Relaxed structures: GeSi3C3Sn

The amount of P in GeSi3C3Sn was varied, by putting it in place of one Si atom (site 2 of 6) in cells of 48 and 16 atoms. In each cell the atoms and the lattice relaxed.

GeSi3C3Sn (P3m1), relaxed in r2SCAN (VASP):
{"group": "P3m1", "cell": {"a": 3.38, "c": 22.765}, "sites": [["C", "1a", 0, 0, 0.2493], ["C", "1a", 0, 0, 0.7506], ["C", "1a", 0, 0, 0.9915], ["C", "1b", "1/3", "2/3", 0.6417], ["C", "1c", "2/3", "1/3", 0.3829], ["C", "1c", "2/3", "1/3", 0.8581], ["Ge", "1a", 0, 0, 0.5137], ["Ge", "1b", "1/3", "2/3", 0.1219], ["Si", "1a", 0, 0, 0.0729], ["Si", "1a", 0, 0, 0.6177], ["Si", "1a", 0, 0, 0.8336], ["Si", "1b", "1/3", "2/3", 0.2257], ["Si", "1b", "1/3", "2/3", 0.7256], ["Si", "1c", "2/3", "1/3", 0.4647], ["Sn", "1a", 0, 0, 0.3468], ["Sn", "1c", "2/3", "1/3", 0.9551]]}

GeSi3C3Sn (P3m1), relaxed in PBEsol (GPAW):
{"group": "P3m1", "cell": {"a": 3.344, "c": 23.023}, "sites": [["C", "1a", 0, 0, 0.2492], ["C", "1a", 0, 0, 0.7507], ["C", "1a", 0, 0, 0.9893], ["C", "1b", "1/3", "2/3", 0.6434], ["C", "1c", "2/3", "1/3", 0.383], ["C", "1c", "2/3", "1/3", 0.8571], ["Ge", "1a", 0, 0, 0.5166], ["Ge", "1b", "1/3", "2/3", 0.1239], ["Si", "1a", 0, 0, 0.0697], ["Si", "1a", 0, 0, 0.6208], ["Si", "1a", 0, 0, 0.833], ["Si", "1b", "1/3", "2/3", 0.2273], ["Si", "1b", "1/3", "2/3", 0.7268], ["Si", "1c", "2/3", "1/3", 0.4632], ["Sn", "1a", 0, 0, 0.3458], ["Sn", "1c", "2/3", "1/3", 0.9523]]}

GeSi3C3Sn (P3m1), relaxed in SCAN (VASP):
{"group": "P3m1", "cell": {"a": 3.376, "c": 22.743}, "sites": [["C", "1a", 0, 0, 0.2492], ["C", "1a", 0, 0, 0.7504], ["C", "1a", 0, 0, 0.9921], ["C", "1b", "1/3", "2/3", 0.6414], ["C", "1c", "2/3", "1/3", 0.383], ["C", "1c", "2/3", "1/3", 0.858], ["Ge", "1a", 0, 0, 0.5134], ["Ge", "1b", "1/3", "2/3", 0.1222], ["Si", "1a", 0, 0, 0.0735], ["Si", "1a", 0, 0, 0.6173], ["Si", "1a", 0, 0, 0.8334], ["Si", "1b", "1/3", "2/3", 0.2258], ["Si", "1b", "1/3", "2/3", 0.7253], ["Si", "1c", "2/3", "1/3", 0.4647], ["Sn", "1a", 0, 0, 0.3469], ["Sn", "1c", "2/3", "1/3", 0.9553]]}

GeSi3C3Sn (P3m1), relaxed in SCAN+rVV10 (VASP):
{"group": "P3m1", "cell": {"a": 3.37, "c": 22.739}, "sites": [["C", "1a", 0, 0, 0.249], ["C", "1a", 0, 0, 0.7503], ["C", "1a", 0, 0, 0.9915], ["C", "1b", "1/3", "2/3", 0.6418], ["C", "1c", "2/3", "1/3", 0.3834], ["C", "1c", "2/3", "1/3", 0.8576], ["Ge", "1a", 0, 0, 0.5144], ["Ge", "1b", "1/3", "2/3", 0.122], ["Si", "1a", 0, 0, 0.0729], ["Si", "1a", 0, 0, 0.618], ["Si", "1a", 0, 0, 0.8331], ["Si", "1b", "1/3", "2/3", 0.2255], ["Si", "1b", "1/3", "2/3", 0.7256], ["Si", "1c", "2/3", "1/3", 0.4652], ["Sn", "1a", 0, 0, 0.3469], ["Sn", "1c", "2/3", "1/3", 0.9547]]}

P substituting for Si (site 2 of 6) in GeSi3C3Sn (P3m1), 5.56% P, relaxed in r2SCAN (VASP):
{"group": "P31m", "cell": {"a": 5.88, "c": 22.671}, "sites": [["C", "1a", 0, 0, 0.6414], ["C", "2b", "1/3", "2/3", 0.6415], ["C", "3c", 0, 0.3322, 0.3814], ["C", "3c", 0, 0.3337, 0.8585], ["C", "3c", 0, 0.6207, 0.2484], ["C", "3c", 0, 0.6668, 0.7506], ["C", "3c", 0, 0.6687, 0.9922], ["Ge", "1a", 0, 0, 0.1271], ["Ge", "2b", "1/3", "2/3", 0.1223], ["Ge", "3c", 0, 0.6657, 0.5129], ["P", "1a", 0, 0, 0.2333], ["Si", "1a", 0, 0, 0.7257], ["Si", "2b", "1/3", "2/3", 0.2262], ["Si", "2b", "1/3", "2/3", 0.7258], ["Si", "3c", 0, 0.3319, 0.4629], ["Si", "3c", 0, 0.6665, 0.6175], ["Si", "3c", 0, 0.6666, 0.8339], ["Si", "3c", 0, 0.6693, 0.074], ["Sn", "3c", 0, 0.3343, 0.9558], ["Sn", "3c", 0, 0.6657, 0.3443]]}

P substituting for Si (site 2 of 6) in GeSi3C3Sn (P3m1), 5.56% P, relaxed in PBEsol (GPAW):
{"group": "P31m", "cell": {"a": 5.81, "c": 22.939}, "sites": [["C", "1a", 0, 0, 0.643], ["C", "2b", "1/3", "2/3", 0.6432], ["C", "3c", 0, 0.3284, 0.2489], ["C", "3c", 0, 0.3333, 0.9898], ["C", "3c", 0, 0.3333, 0.7507], ["C", "3c", 0, 0.6667, 0.8574], ["C", "3c", 0, 0.6675, 0.3826], ["Ge", "1a", 0, 0, 0.1232], ["Ge", "2b", "1/3", "2/3", 0.1237], ["Ge", "3c", 0, 0.3342, 0.516], ["P", "1a", 0, 0, 0.2257], ["Si", "1a", 0, 0, 0.7268], ["Si", "2b", "1/3", "2/3", 0.2267], ["Si", "2b", "1/3", "2/3", 0.7268], ["Si", "3c", 0, 0.3333, 0.8333], ["Si", "3c", 0, 0.3336, 0.6205], ["Si", "3c", 0, 0.3348, 0.0707], ["Si", "3c", 0, 0.6677, 0.4633], ["Sn", "3c", 0, 0.334, 0.3458], ["Sn", "3c", 0, 0.6668, 0.9531]]}

P substituting for Si (site 2 of 6) in GeSi3C3Sn (P3m1), 5.56% P, relaxed in SCAN+rVV10 (VASP):
{"group": "P31m", "cell": {"a": 5.868, "c": 22.633}, "sites": [["C", "1a", 0, 0, 0.6414], ["C", "2b", "1/3", "2/3", 0.6416], ["C", "3c", 0, 0.3322, 0.3817], ["C", "3c", 0, 0.3337, 0.8582], ["C", "3c", 0, 0.6215, 0.2481], ["C", "3c", 0, 0.6668, 0.7506], ["C", "3c", 0, 0.6687, 0.9923], ["Ge", "1a", 0, 0, 0.1266], ["Ge", "2b", "1/3", "2/3", 0.1222], ["Ge", "3c", 0, 0.6651, 0.5133], ["P", "1a", 0, 0, 0.2325], ["Si", "1a", 0, 0, 0.7258], ["Si", "2b", "1/3", "2/3", 0.2259], ["Si", "2b", "1/3", "2/3", 0.7259], ["Si", "3c", 0, 0.3315, 0.4634], ["Si", "3c", 0, 0.6665, 0.6175], ["Si", "3c", 0, 0.6666, 0.8337], ["Si", "3c", 0, 0.6691, 0.074], ["Sn", "3c", 0, 0.3341, 0.9557], ["Sn", "3c", 0, 0.6658, 0.3444]]}

P substituting for Si (site 2 of 6) in GeSi3C3Sn (P3m1), 16.7% P, relaxed in r2SCAN (VASP):
16
Lattice="3.4106 0 0 -1.7053 2.9537 0 0 0 22.5126" pbc="T T T"
Si 0 0 1.723
Ge 0 1.969 2.813
P 0 1.969 5.108
C 0 0 5.526
Sn 0 0 7.736
C 1.705 0.985 8.55
Si 1.705 0.985 10.413
Ge 0 0 11.516
Si 0 0 13.881
C 0 1.969 14.432
Si 0 1.969 16.339
C 0 0 16.91
Si 0 0 18.794
C 1.705 0.985 19.353
Sn 1.705 0.985 21.557
C 0 0 22.378

P substituting for Si (site 2 of 6) in GeSi3C3Sn (P3m1), 16.7% P, relaxed in PBEsol (GPAW):
16
Lattice="3.3963 0 0 -1.6981 2.9413 0 0 0 22.5721" pbc="T T T"
Si 0 0 1.696
Ge 0 1.961 2.831
P 0 1.961 5.137
C 0 0 5.54
Sn 0 0 7.737
C 1.698 0.98 8.557
Si 1.698 0.98 10.418
Ge 0 0 11.585
Si 0 0 13.973
C 0 1.961 14.49
Si 0 1.961 16.406
C 0 0 16.951
Si 0 0 18.844
C 1.698 0.98 19.394
Sn 1.698 0.98 21.588
C 0 0 22.405

P substituting for Si (site 2 of 6) in GeSi3C3Sn (P3m1), 16.7% P, relaxed in SCAN (VASP):
16
Lattice="3.4063 0 0 -1.7032 2.95 0 0 0 22.4952" pbc="T T T"
Si 0 0 1.719
Ge 0 1.967 2.805
P 0 1.967 5.094
C 0 0 5.516
Sn 0 0 7.735
C 1.703 0.983 8.555
Si 1.703 0.983 10.416
Ge 0 0 11.512
Si 0 0 13.867
C 0 1.967 14.42
Si 0 1.967 16.324
C 0 0 16.899
Si 0 0 18.782
C 1.703 0.983 19.335
Sn 1.703 0.983 21.538
C 0 0 22.362

P substituting for Si (site 2 of 6) in GeSi3C3Sn (P3m1), 16.7% P, relaxed in SCAN+rVV10 (VASP):
16
Lattice="3.4007 0 0 -1.7003 2.9451 0 0 0 22.4754" pbc="T T T"
Si 0 0 1.718
Ge 0 1.963 2.813
P 0 1.963 5.102
C 0 0 5.522
Sn 0 0 7.733
C 1.7 0.982 8.551
Si 1.7 0.982 10.409
Ge 0 0 11.505
Si 0 0 13.858
C 0 1.963 14.405
Si 0 1.963 16.309
C 0 0 16.871
Si 0 0 18.75
C 1.7 0.982 19.307
Sn 1.7 0.982 21.512
C 0 0 22.34
